Relaxed structures: La2Fe2SiGe3

The Ge and Si atoms of La2Fe2SiGe3 were arranged in different patterns on the sites that they share. All patterns used one cell of 16 atoms with 8 of these sites, and the atoms and the lattice relaxed.

La2Fe2SiGe3 (Cm), relaxed in PBEsol:
{"group": "Cm", "cell": {"a": 8.799, "b": 8.405, "c": 8.291, "beta": 106.24}, "sites": [["Fe", "2a", 0.2565, 0, 0.3843], ["Fe", "2a", 0.2682, 0.5, 0.3968], ["Fe", "4b", 0.4902, 0.256, 0.607], ["Ge", "2a", 0.0295, 0.5, 0.4994], ["Ge", "2a", 0.1471, 0.5, 0.1046], ["Ge", "4b", 0.1045, 0.2441, 0.9001], ["Ge", "4b", 0.2188, 0.2484, 0.5003], ["La", "2a", 0.3283, 0.5, 0.7905], ["La", "2a", 0.3311, 0, 0.7904], ["La", "4b", 0.4223, 0.2521, 0.2088], ["Si", "2a", 0.0352, 0, 0.4985], ["Si", "2a", 0.1499, 0, 0.1019]]}

La2Fe2SiGe3 (P1), relaxed in PBEsol:
16
Lattice="-4.399 4.2032 0.0226 -4.4002 -4.2045 0.0237 2.3604 -0.0007 7.9447" pbc="T T T"
Si -2.177 1.053 0.832
Ge -6.55 1.05 0.859
La -4.332 -1.057 1.684
La -4.317 3.159 1.688
Fe -2.473 1.094 3.091
Fe -2.48 -3.199 3.155
Si -6.233 -1.054 4.013
Ge -1.868 -1.051 3.985
Ge -4.605 1.039 3.992
Ge -0.224 1.061 3.97
Fe -3.934 3.155 4.832
Fe -4.003 -1.057 4.869
La -2.118 -3.166 6.305
La -2.16 1.062 6.299
Ge -4.293 -1.102 7.193
Ge 0.101 -1.002 7.153

La2Fe2SiGe3 (P-1), relaxed in PBEsol:
{"group": "P-1", "cell": {"a": 6.104, "b": 6.104, "c": 8.268, "alpha": 78.34, "beta": 78.34, "gamma": 87.46}, "sites": [["Fe", "2i", 0.0084, 0.2568, 0.6163], ["Fe", "2i", 0.4897, 0.2387, 0.3924], ["Ge", "2i", 0.2184, 0.9688, 0.4992], ["Ge", "2i", 0.2787, 0.5294, 0.5007], ["Ge", "2i", 0.391, 0.653, 0.8996], ["La", "2i", 0.0815, 0.3299, 0.2084], ["La", "2i", 0.4242, 0.1731, 0.7921], ["Si", "2i", 0.0942, 0.8564, 0.0992]]}
